Relaxed structures: NbPt7

One point defect at a time was put into NbPt7: Nb-on-Pt antisite (next to 12 Pt); Nb-on-Pt antisite (next to 3 Nb and 9 Pt). The perfect cell has 32 atoms. Its lattice was held, and the atoms relaxed.

NbPt7 (C2/m), relaxed in r2SCAN+D3(BJ)-ATM:
{"group": "C2/m", "cell": {"a": 8.875, "b": 3.912, "c": 7.942, "beta": 116.87}, "sites": [["Nb", "2a", 0, 0, 0], ["Pt", "2c", 0, 0, 0.5], ["Pt", "4i", 0.0025, 0.5, 0.242], ["Pt", "4i", 0.2468, 0.5, 0.6259], ["Pt", "4i", 0.2499, 0, 0.8757]]}

A neutral Nb-on-Pt antisite (next to 12 Pt) in NbPt7 (C2/m), 32-atom cell, relaxed in r2SCAN:
{"group": "C2/m", "cell": {"a": 15.915, "b": 7.832, "c": 8.9, "beta": 116.84}, "sites": [["Nb", "2a", 0, 0, 0], ["Nb", "4f", 0.25, 0.25, 0.5], ["Nb", "4i", 0.2466, 0, 0.9992], ["Pt", "2b", 0, 0.5, 0], ["Pt", "4h", 0, 0.2502, 0.5], ["Pt", "4i", 0.061, 0, 0.7484], ["Pt", "4i", 0.0646, 0.5, 0.7508], ["Pt", "4i", 0.1294, 0.5, 0.5008], ["Pt", "4i", 0.1307, 0, 0.4972], ["Pt", "4i", 0.1862, 0.5, 0.2485], ["Pt", "4i", 0.1874, 0, 0.2467], ["Pt", "8j", 0.062, 0.2505, 0.2459], ["Pt", "8j", 0.1268, 0.2448, 0.9981], ["Pt", "8j", 0.1881, 0.2477, 0.7527]]}

A neutral Nb-on-Pt antisite (next to 12 Pt) in NbPt7 (C2/m), 32-atom cell, relaxed in PBEsol:
{"group": "C2/m", "cell": {"a": 15.803, "b": 7.805, "c": 8.833, "beta": 116.76}, "sites": [["Nb", "2a", 0, 0, 0], ["Nb", "4f", 0.25, 0.25, 0.5], ["Nb", "4i", 0.247, 0, 0.9993], ["Pt", "2b", 0, 0.5, 0], ["Pt", "4h", 0, 0.2501, 0.5], ["Pt", "4i", 0.0613, 0, 0.749], ["Pt", "4i", 0.0644, 0.5, 0.751], ["Pt", "4i", 0.1289, 0.5, 0.5012], ["Pt", "4i", 0.13, 0, 0.4975], ["Pt", "4i", 0.1864, 0.5, 0.249], ["Pt", "4i", 0.1874, 0, 0.2472], ["Pt", "8j", 0.0621, 0.2506, 0.2468], ["Pt", "8j", 0.1267, 0.2451, 0.9986], ["Pt", "8j", 0.1879, 0.248, 0.7525]]}

A neutral Nb-on-Pt antisite (next to 12 Pt) in NbPt7 (C2/m), 32-atom cell, relaxed in r2SCAN+D3(BJ)-ATM:
{"group": "C2/m", "cell": {"a": 15.884, "b": 7.823, "c": 8.875, "beta": 116.87}, "sites": [["Nb", "2a", 0, 0, 0], ["Nb", "4f", 0.25, 0.25, 0.5], ["Nb", "4i", 0.2466, 0, 0.9993], ["Pt", "2b", 0, 0.5, 0], ["Pt", "4h", 0, 0.2502, 0.5], ["Pt", "4i", 0.061, 0, 0.7482], ["Pt", "4i", 0.0645, 0.5, 0.7506], ["Pt", "4i", 0.1293, 0.5, 0.5008], ["Pt", "4i", 0.1305, 0, 0.4972], ["Pt", "4i", 0.1863, 0.5, 0.2485], ["Pt", "4i", 0.1874, 0, 0.2468], ["Pt", "8j", 0.062, 0.2505, 0.246], ["Pt", "8j", 0.1268, 0.2449, 0.9981], ["Pt", "8j", 0.188, 0.2477, 0.7525]]}

A neutral Nb-on-Pt antisite (next to 3 Nb and 9 Pt) in NbPt7 (C2/m), 32-atom cell, relaxed in r2SCAN:
32
Lattice="0 7.8321 0 3.5808 -3.9161 -7.1061 -8.9001 0 0.0144" pbc="T T T"
Nb -0.791 -2.061 -7.055
Nb -0.791 2.061 -7.055
Nb -5.295 3.916 -7.086
Nb 3.435 0 -7.043
Pt -3.506 -1.893 -6.266
Pt -3.506 1.893 -6.266
Pt 0.915 0 -6.203
Pt 0.912 3.916 -6.232
Pt -1.702 0 -5.456
Pt -6.151 -1.993 -5.35
Pt -6.151 1.993 -5.35
Pt -1.752 3.916 -5.354
Pt -4.39 0 -4.487
Pt 0.023 -1.951 -4.43
Pt 0.023 1.951 -4.43
Pt -4.405 3.916 -4.433
Pt -2.677 -1.962 -3.558
Pt -2.677 1.962 -3.558
Pt -7.107 0 -3.522
Pt -7.092 3.916 -3.524
Pt -0.881 0 -2.651
Pt -0.936 3.916 -2.652
Pt -5.367 1.942 -2.606
Pt -5.367 5.891 -2.606
Pt -3.597 0 -1.766
Pt -8.034 2.032 -1.694
Pt -8.034 5.801 -1.694
Pt -3.68 3.916 -1.648
Nb -6.282 3.916 -1.009
Pt -6.237 0 -0.86
Pt -1.774 1.945 -0.897
Pt -1.774 5.887 -0.897

A neutral Nb-on-Pt antisite (next to 3 Nb and 9 Pt) in NbPt7 (C2/m), 32-atom cell, relaxed in PBEsol:
32
Lattice="0 7.8047 0 3.5498 -3.9024 -7.0592 -8.8331 0 0.0093" pbc="T T T"
Nb -0.797 -2.044 -7.016
Nb 3.42 0 -7.004
Nb -0.797 2.044 -7.016
Nb -5.263 3.902 -7.045
Pt -3.491 -1.896 -6.219
Pt 0.899 0 -6.167
Pt -3.491 1.896 -6.219
Pt 0.898 3.902 -6.195
Pt -1.703 0 -5.409
Pt -6.119 -1.982 -5.317
Pt -6.119 1.982 -5.317
Pt -1.745 3.902 -5.318
Pt -4.368 0 -4.456
Pt 0.019 -1.946 -4.403
Pt 0.019 1.946 -4.403
Pt -4.382 3.902 -4.405
Pt -2.656 -1.954 -3.537
Pt -7.055 0 -3.505
Pt -2.656 1.954 -3.537
Pt -7.043 3.902 -3.506
Pt -0.874 0 -2.636
Pt -5.323 1.937 -2.597
Pt -0.92 3.902 -2.635
Pt -5.323 5.868 -2.597
Pt -3.565 0 -1.759
Pt -7.966 2.015 -1.692
Pt -3.638 3.902 -1.656
Pt -7.966 5.789 -1.692
Nb -6.227 3.902 -0.989
Pt -6.185 0 -0.858
Pt -1.758 1.941 -0.893
Pt -1.758 5.864 -0.893

A neutral Nb-on-Pt antisite (next to 3 Nb and 9 Pt) in NbPt7 (C2/m), 32-atom cell, relaxed in r2SCAN+D3(BJ)-ATM:
32
Lattice="0 7.8234 0 3.5741 -3.9117 -7.0923 -8.8753 0 0.0186" pbc="T T T"
Nb -5.278 3.912 -7.07
Nb -0.787 -2.058 -7.039
Nb 3.431 0 -7.03
Nb -0.787 2.058 -7.039
Pt -3.494 -1.893 -6.249
Pt 0.917 0 -6.188
Pt -3.494 1.893 -6.249
Pt 0.912 3.912 -6.219
Pt -1.695 0 -5.44
Pt -6.131 -1.991 -5.334
Pt -6.131 1.991 -5.334
Pt -1.743 3.912 -5.341
Pt -4.377 0 -4.473
Pt 0.028 -1.949 -4.419
Pt 0.028 1.949 -4.419
Pt -4.39 3.912 -4.422
Pt -2.668 -1.96 -3.55
Pt -7.085 0 -3.51
Pt -2.668 1.96 -3.55
Pt -7.071 3.912 -3.513
Pt -0.879 0 -2.647
Pt -5.35 1.94 -2.599
Pt -0.933 3.912 -2.647
Pt -5.35 5.883 -2.599
Pt -3.587 0 -1.762
Pt -8.011 2.028 -1.689
Pt -8.011 5.795 -1.689
Pt -3.667 3.912 -1.645
Nb -6.264 3.912 -1
Pt -6.22 0 -0.854
Pt -1.77 1.944 -0.895
Pt -1.77 5.88 -0.895
